Relaxed structures: GeSi3

Biaxial strain was applied to GeSi3 in the (0001) plane. Positive strain is tensile. The atoms and the rest of the lattice relaxed, so that the only stress is the imposed one.

GeSi3 (P3m1), relaxed in PBE (GPAW):
{"group": "P3m1", "cell": {"a": 3.903, "c": 6.446}, "sites": [["Ge", "1a", 0, 0, 0.5632], ["Si", "1a", 0, 0, 0.942], ["Si", "1c", "2/3", "1/3", 0.0626], ["Si", "1c", "2/3", "1/3", 0.4321]]}

GeSi3 (P3m1), relaxed in PBEsol (CP2K):
{"group": "P3m1", "cell": {"a": 3.887, "c": 6.426}, "sites": [["Ge", "1a", 0, 0, 0.5635], ["Si", "1a", 0, 0, 0.9423], ["Si", "1c", "2/3", "1/3", 0.0625], ["Si", "1c", "2/3", "1/3", 0.4316]]}

GeSi3 (P3m1), -3% biaxial strain in the (0001) plane, relaxed in PBE (GPAW):
{"group": "P3m1", "cell": {"a": 3.786, "c": 6.513}, "sites": [["Ge", "1a", 0, 0, 0.5663], ["Si", "1a", 0, 0, 0.9392], ["Si", "1c", "2/3", "1/3", 0.0652], ["Si", "1c", "2/3", "1/3", 0.4294]]}

GeSi3 (P3m1), -3% biaxial strain in the (0001) plane, relaxed in LDA (VASP):
{"group": "P3m1", "cell": {"a": 3.728, "c": 6.422}, "sites": [["Ge", "1a", 0, 0, 0.5665], ["Si", "1a", 0, 0, 0.9374], ["Si", "1c", "2/3", "1/3", 0.0655], ["Si", "1c", "2/3", "1/3", 0.4306]]}

GeSi3 (P3m1), -1.5% biaxial strain in the (0001) plane, relaxed in PBE (GPAW):
{"group": "P3m1", "cell": {"a": 3.844, "c": 6.478}, "sites": [["Ge", "1a", 0, 0, 0.5647], ["Si", "1a", 0, 0, 0.9407], ["Si", "1c", "2/3", "1/3", 0.0638], ["Si", "1c", "2/3", "1/3", 0.4308]]}

GeSi3 (P3m1), -1.5% biaxial strain in the (0001) plane, relaxed in LDA (VASP):
{"group": "P3m1", "cell": {"a": 3.785, "c": 6.385}, "sites": [["Ge", "1a", 0, 0, 0.5649], ["Si", "1a", 0, 0, 0.9391], ["Si", "1c", "2/3", "1/3", 0.064], ["Si", "1c", "2/3", "1/3", 0.4321]]}

GeSi3 (P3m1), -1.5% biaxial strain in the (0001) plane, relaxed in r2SCAN (VASP):
{"group": "P3m1", "cell": {"a": 3.808, "c": 6.421}, "sites": [["Ge", "1a", 0, 0, 0.5647], ["Si", "1a", 0, 0, 0.9396], ["Si", "1c", "2/3", "1/3", 0.0639], ["Si", "1c", "2/3", "1/3", 0.4318]]}

GeSi3 (P3m1), +1.5% biaxial strain in the (0001) plane, relaxed in PBE (GPAW):
{"group": "P3m1", "cell": {"a": 3.961, "c": 6.419}, "sites": [["Ge", "1a", 0, 0, 0.5619], ["Si", "1a", 0, 0, 0.9432], ["Si", "1c", "2/3", "1/3", 0.0616], ["Si", "1c", "2/3", "1/3", 0.4333]]}

GeSi3 (P3m1), +1.5% biaxial strain in the (0001) plane, relaxed in LDA (VASP):
{"group": "P3m1", "cell": {"a": 3.901, "c": 6.321}, "sites": [["Ge", "1a", 0, 0, 0.5619], ["Si", "1a", 0, 0, 0.942], ["Si", "1c", "2/3", "1/3", 0.0614], ["Si", "1c", "2/3", "1/3", 0.4346]]}

GeSi3 (P3m1), +1.5% biaxial strain in the (0001) plane, relaxed in r2SCAN (VASP):
{"group": "P3m1", "cell": {"a": 3.924, "c": 6.366}, "sites": [["Ge", "1a", 0, 0, 0.562], ["Si", "1a", 0, 0, 0.9421], ["Si", "1c", "2/3", "1/3", 0.0617], ["Si", "1c", "2/3", "1/3", 0.4341]]}

GeSi3 (P3m1), +3% biaxial strain in the (0001) plane, relaxed in PBE (GPAW):
{"group": "P3m1", "cell": {"a": 4.02, "c": 6.395}, "sites": [["Ge", "1a", 0, 0, 0.5607], ["Si", "1a", 0, 0, 0.9443], ["Si", "1c", "2/3", "1/3", 0.0607], ["Si", "1c", "2/3", "1/3", 0.4344]]}

GeSi3 (P3m1), +3% biaxial strain in the (0001) plane, relaxed in LDA (VASP):
{"group": "P3m1", "cell": {"a": 3.958, "c": 6.294}, "sites": [["Ge", "1a", 0, 0, 0.5607], ["Si", "1a", 0, 0, 0.9433], ["Si", "1c", "2/3", "1/3", 0.0604], ["Si", "1c", "2/3", "1/3", 0.4357]]}

GeSi3 (P3m1), +3% biaxial strain in the (0001) plane, relaxed in r2SCAN (VASP):
{"group": "P3m1", "cell": {"a": 3.982, "c": 6.345}, "sites": [["Ge", "1a", 0, 0, 0.5609], ["Si", "1a", 0, 0, 0.9432], ["Si", "1c", "2/3", "1/3", 0.0609], ["Si", "1c", "2/3", "1/3", 0.435]]}

GeSi3 (P3m1), +3% biaxial strain in the (0001) plane, relaxed in PBEsol (CP2K):
{"group": "P3m1", "cell": {"a": 4.004, "c": 6.373}, "sites": [["Ge", "1a", 0, 0, 0.561], ["Si", "1a", 0, 0, 0.9447], ["Si", "1c", "2/3", "1/3", 0.0604], ["Si", "1c", "2/3", "1/3", 0.4338]]}

GeSi3 (P3m1), +3% biaxial strain in the (0001) plane, other dimensions held, relaxed in PBE (GPAW):
{"group": "P3m1", "cell": {"a": 4.02, "c": 6.446}, "sites": [["Ge", "1a", 0, 0, 0.5612], ["Si", "1a", 0, 0, 0.9438], ["Si", "1c", "2/3", "1/3", 0.0612], ["Si", "1c", "2/3", "1/3", 0.4338]]}

GeSi3 (P3m1), +3% biaxial strain in the (0001) plane, other dimensions held, relaxed in LDA (VASP):
{"group": "P3m1", "cell": {"a": 3.958, "c": 6.35}, "sites": [["Ge", "1a", 0, 0, 0.5612], ["Si", "1a", 0, 0, 0.9426], ["Si", "1c", "2/3", "1/3", 0.061], ["Si", "1c", "2/3", "1/3", 0.4351]]}

GeSi3 (P3m1), +3% biaxial strain in the (0001) plane, other dimensions held, relaxed in r2SCAN (VASP):
{"group": "P3m1", "cell": {"a": 3.982, "c": 6.391}, "sites": [["Ge", "1a", 0, 0, 0.5613], ["Si", "1a", 0, 0, 0.9427], ["Si", "1c", "2/3", "1/3", 0.0613], ["Si", "1c", "2/3", "1/3", 0.4346]]}
